Relaxed structures: SrPuO4

Films of SrPuO4 with (11-20) faces were cut to different thicknesses. Each has the bulk's composition, and bare surfaces. The in-plane lattice was held at the bulk's, and all atoms relaxed.

The (11-20) surface of SrPuO4 (R-3m), 3.9 Å film, spin-polarized, relaxed in PBEsol:
12
Lattice="6.4671 0 0 -2.3395 6.3179 0 0 0 14.9449" pbc="T T F"
O 2.816 1.939 6.244
O 1.312 4.379 6.244
Sr -1.17 3.159 6.302
O 5.022 0.661 6.931
O -0.894 5.657 6.931
Pu 3.234 0 7.1
Pu 2.064 3.159 7.845
O 0.276 2.498 8.014
O 3.852 3.82 8.014
Sr 0 0 8.643
O 2.482 1.22 8.701
O 1.646 5.098 8.701

The (11-20) surface of SrPuO4 (R-3m), 5.8 Å film, spin-polarized, relaxed in PBEsol:
18
Lattice="6.4671 0 0 -2.3395 6.3179 0 0 0 16.8897" pbc="T T F"
O 2.911 1.979 6.32
O 1.216 4.339 6.32
O 5.055 0.603 6.452
Sr -1.17 3.159 6.454
O -0.928 5.715 6.452
Pu 3.234 0 6.587
Sr 0 0 8.445
O 2.366 0.921 8.445
O 0.174 2.59 8.445
Pu 2.064 3.159 8.445
O 3.954 3.728 8.445
O 1.761 5.397 8.445
Pu 3.234 0 10.302
O 5.055 0.603 10.438
Sr -1.17 3.159 10.436
O -0.928 5.715 10.438
O 2.911 1.979 10.57
O 1.216 4.339 10.57

The (11-20) surface of SrPuO4 (R-3m), 7.8 Å film, spin-polarized, relaxed in PBEsol:
24
Lattice="6.4671 0 0 -2.3395 6.3179 0 0 0 18.8346" pbc="T T F"
O 2.898 1.997 6.379
Sr -1.17 3.159 6.403
O 1.229 4.321 6.379
O 5.044 0.606 6.492
O -0.917 5.712 6.492
Pu 3.234 0 6.712
O 0.206 2.526 8.301
Pu 2.064 3.159 8.332
O 3.921 3.792 8.301
Sr 0 0 8.438
O 2.355 0.868 8.521
O 1.773 5.45 8.521
O 2.943 2.291 10.313
O 1.185 4.027 10.313
Sr -1.17 3.159 10.397
Pu 3.234 0 10.503
O 5.091 0.633 10.534
O -0.963 5.685 10.534
Pu 2.064 3.159 12.123
O 0.253 2.553 12.342
O 3.875 3.765 12.342
Sr 0 0 12.432
O 2.399 1.162 12.456
O 1.729 5.156 12.456
